Relaxed structures: InAlN2

In InAlN2, one N atom in 14 (next to 1 Al and 3 In) was replaced by C, O or S. All runs used one cell of 28 atoms, in which the atoms and the lattice relaxed.

C substituting for N (next to 1 Al and 3 In) in InAlN2 (R3m), 1 in 14, spin-polarized, relaxed in PBEsol (VASP):
{"group": "R3", "cell": {"a": 8.725, "c": 16.533}, "sites": [["Al", "3a", 0, 0, 0.36], ["Al", "9b", 0.0482, 0.8101, 0.023], ["Al", "9b", 0.1429, 0.4279, 0.3562], ["C", "3a", 0, 0, 0.2434], ["In", "3a", 0, 0, 0.8544], ["In", "9b", 0.0477, 0.8079, 0.5231], ["In", "9b", 0.143, 0.4294, 0.8541], ["N", "3a", 0, 0, 0.723], ["N", "9b", 0.0476, 0.8076, 0.392], ["N", "9b", 0.0489, 0.8118, 0.9097], ["N", "9b", 0.1415, 0.4268, 0.7221], ["N", "9b", 0.1434, 0.4292, 0.2429]]}

O substituting for N (next to 1 Al and 3 In) in InAlN2 (R3m), 1 in 14, relaxed in PBEsol (VASP):
{"group": "R3", "cell": {"a": 8.717, "c": 16.515}, "sites": [["Al", "3a", 0, 0, 0.0675], ["Al", "9b", 0.0482, 0.2381, 0.7393], ["Al", "9b", 0.143, 0.7153, 0.0725], ["In", "3a", 0, 0, 0.5727], ["In", "9b", 0.0474, 0.2389, 0.2415], ["In", "9b", 0.1429, 0.7151, 0.5726], ["N", "3a", 0, 0, 0.7055], ["N", "9b", 0.0483, 0.2382, 0.3731], ["N", "9b", 0.0495, 0.2407, 0.8523], ["N", "9b", 0.1431, 0.7172, 0.1856], ["N", "9b", 0.1437, 0.7146, 0.7052], ["O", "3a", 0, 0, 0.178]]}

S substituting for N (next to 1 Al and 3 In) in InAlN2 (R3m), 1 in 14, relaxed in PBEsol (VASP):
{"group": "R3", "cell": {"a": 8.827, "c": 16.758}, "sites": [["Al", "3a", 0, 0, 0.3757], ["Al", "9b", 0.0488, 0.81, 0.0224], ["Al", "9b", 0.1447, 0.4292, 0.3554], ["In", "3a", 0, 0, 0.8559], ["In", "9b", 0.0428, 0.805, 0.5253], ["In", "9b", 0.1167, 0.3956, 0.8476], ["N", "3a", 0, 0, 0.7226], ["N", "9b", 0.0463, 0.8099, 0.9107], ["N", "9b", 0.0466, 0.8074, 0.3929], ["N", "9b", 0.1419, 0.427, 0.7202], ["N", "9b", 0.1421, 0.4306, 0.2438], ["S", "3a", 0, 0, 0.2408]]}
